Relaxed structures: Ag3Cu4

Films of Ag3Cu4 with (100) faces were cut to different thicknesses. Each has the bulk's composition, and bare surfaces. The in-plane lattice was held at the bulk's, and all atoms relaxed.

Ag3Cu4 (I4/mmm), relaxed in PBEsol:
{"group": "I4/mmm", "cell": {"a": 2.827, "c": 23.887}, "sites": [["Ag", "2a", 0, 0, 0], ["Ag", "4e", 0, 0, 0.4134], ["Cu", "4e", 0, 0, 0.1606], ["Cu", "4e", 0, 0, 0.2797]]}

The (100) surface of Ag3Cu4 (I4/mmm), 4.2 Å film, relaxed in r2SCAN:
21
Lattice="23.8187 0 0 0 2.8649 0 0 0 15.8269" pbc="T T F"
Cu 5.074 1.432 6.444
Cu 18.745 1.432 6.444
Ag 2.086 1.432 6.467
Ag 11.909 1.432 6.547
Ag 21.732 1.432 6.467
Cu 7.837 1.432 6.668
Cu 15.981 1.432 6.668
Ag 0 0 7.913
Cu 3.762 0 7.913
Cu 6.351 0 7.913
Ag 9.761 0 7.913
Ag 14.058 0 7.913
Cu 17.468 0 7.913
Cu 20.057 0 7.913
Cu 7.837 1.432 9.159
Cu 15.981 1.432 9.159
Ag 11.909 1.432 9.28
Ag 2.086 1.432 9.359
Cu 5.074 1.432 9.382
Cu 18.745 1.432 9.382
Ag 21.732 1.432 9.359

The (100) surface of Ag3Cu4 (I4/mmm), 4.2 Å film, relaxed in PBEsol:
21
Lattice="23.8859 0 0 0 2.8272 0 0 0 15.8269" pbc="T T F"
Cu 5.085 1.414 6.437
Cu 18.801 1.414 6.437
Ag 2.083 1.414 6.496
Ag 21.803 1.414 6.496
Ag 11.943 1.414 6.565
Cu 7.878 1.414 6.681
Cu 16.008 1.414 6.681
Ag 0 0 7.913
Cu 3.775 0 7.913
Cu 6.363 0 7.913
Ag 9.806 0 7.913
Ag 14.08 0 7.913
Cu 17.523 0 7.913
Cu 20.111 0 7.913
Cu 7.878 1.414 9.146
Cu 16.008 1.414 9.146
Ag 2.083 1.414 9.331
Ag 11.943 1.414 9.262
Ag 21.803 1.414 9.331
Cu 5.085 1.414 9.389
Cu 18.801 1.414 9.389

The (100) surface of Ag3Cu4 (I4/mmm), 5.7 Å film, relaxed in r2SCAN (doubtful: the cells may differ in a second way, such as a distortion that only some of them made, so their differences needn't come from the stated change):
28
Lattice="23.8187 0 0 0 2.8649 0 0 0 17.2403" pbc="T T F"
Ag 11.909 1.432 6.114
Cu 7.722 1.432 6.357
Cu 16.097 1.432 6.357
Cu 4.807 1.432 6.643
Cu 19.012 1.432 6.643
Ag 2.097 1.432 6.992
Ag 21.722 1.432 6.992
Ag 9.768 0 7.27
Ag 14.05 0 7.27
Cu 6.406 0 7.736
Cu 17.412 0 7.736
Ag 0 0 8.3
Cu 3.827 0 8.371
Cu 19.992 0 8.371
Cu 8.083 1.432 8.87
Ag 11.909 1.432 8.94
Cu 15.736 1.432 8.87
Cu 5.503 1.432 9.505
Cu 18.316 1.432 9.505
Ag 2.141 1.432 9.97
Ag 21.678 1.432 9.97
Ag 9.812 0 10.248
Ag 14.006 0 10.248
Cu 7.102 0 10.597
Cu 16.716 0 10.597
Cu 4.188 0 10.884
Cu 19.631 0 10.884
Ag 0 0 11.126

The (100) surface of Ag3Cu4 (I4/mmm), 5.7 Å film, relaxed in PBEsol (doubtful: the cells may differ in a second way, such as a distortion that only some of them made, so their differences needn't come from the stated change):
28
Lattice="23.8859 0 0 0 2.8272 0 0 0 17.2403" pbc="T T F"
Ag 11.943 1.414 6.154
Cu 7.779 1.414 6.372
Cu 16.107 1.414 6.372
Cu 4.779 1.414 6.626
Cu 19.107 1.414 6.626
Ag 2.106 1.414 7.038
Ag 21.78 1.414 7.038
Ag 9.818 0 7.302
Ag 14.068 0 7.302
Cu 6.394 0 7.713
Cu 17.492 0 7.713
Ag 0 0 8.299
Cu 3.855 0 8.39
Cu 20.031 0 8.39
Cu 8.088 1.414 8.85
Ag 11.943 1.414 8.941
Cu 15.798 1.414 8.85
Cu 5.549 1.414 9.528
Cu 18.337 1.414 9.528
Ag 2.125 1.414 9.938
Ag 21.761 1.414 9.938
Ag 9.837 0 10.202
Ag 14.049 0 10.202
Cu 7.164 0 10.615
Cu 16.722 0 10.615
Cu 4.164 0 10.868
Cu 19.722 0 10.868
Ag 0 0 11.087

The (100) surface of Ag3Cu4 (I4/mmm), 7.1 Å film, relaxed in r2SCAN:
35
Lattice="23.8187 0 0 0 2.8649 0 0 0 18.6537" pbc="T T F"
Ag 2.246 1.432 6.229
Ag 21.573 1.432 6.229
Ag 11.909 1.432 6.513
Cu 7.848 1.432 6.745
Cu 15.971 1.432 6.745
Cu 4.976 1.432 6.752
Cu 18.843 1.432 6.752
Ag 0 0 7.247
Ag 9.812 0 7.806
Ag 14.006 0 7.806
Cu 3.419 0 8.052
Cu 6.467 0 8.056
Cu 17.351 0 8.056
Cu 20.4 0 8.052
Ag 1.481 1.432 9.327
Cu 4.934 1.432 9.327
Cu 8.082 1.432 9.327
Ag 11.909 1.432 9.327
Cu 15.736 1.432 9.327
Cu 18.884 1.432 9.327
Ag 22.337 1.432 9.327
Cu 3.419 0 10.602
Cu 6.467 0 10.598
Cu 17.351 0 10.598
Cu 20.4 0 10.602
Ag 9.812 0 10.848
Ag 14.006 0 10.848
Ag 0 0 11.407
Cu 4.976 1.432 11.902
Cu 7.848 1.432 11.909
Cu 15.971 1.432 11.909
Cu 18.843 1.432 11.902
Ag 11.909 1.432 12.141
Ag 2.246 1.432 12.424
Ag 21.573 1.432 12.424

The (100) surface of Ag3Cu4 (I4/mmm), 7.1 Å film, relaxed in PBEsol:
35
Lattice="23.8859 0 0 0 2.8272 0 0 0 18.6537" pbc="T T F"
Ag 2.226 1.414 6.251
Ag 21.66 1.414 6.251
Ag 11.943 1.414 6.552
Cu 4.947 1.414 6.775
Cu 7.904 1.414 6.78
Cu 15.982 1.414 6.78
Cu 18.939 1.414 6.775
Ag 0 0 7.264
Ag 9.863 0 7.837
Ag 14.023 0 7.837
Cu 3.382 0 8.071
Cu 6.475 0 8.062
Cu 17.411 0 8.062
Cu 20.504 0 8.071
Ag 1.454 1.414 9.327
Cu 4.928 1.414 9.327
Cu 8.113 1.414 9.327
Ag 11.943 1.414 9.327
Cu 15.773 1.414 9.327
Cu 18.958 1.414 9.327
Ag 22.432 1.414 9.327
Cu 3.382 0 10.582
Cu 6.475 0 10.592
Cu 17.411 0 10.592
Cu 20.504 0 10.582
Ag 9.863 0 10.817
Ag 14.023 0 10.817
Ag 0 0 11.39
Cu 4.947 1.414 11.879
Cu 7.904 1.414 11.873
Cu 15.982 1.414 11.873
Cu 18.939 1.414 11.879
Ag 11.943 1.414 12.102
Ag 2.226 1.414 12.402
Ag 21.66 1.414 12.402
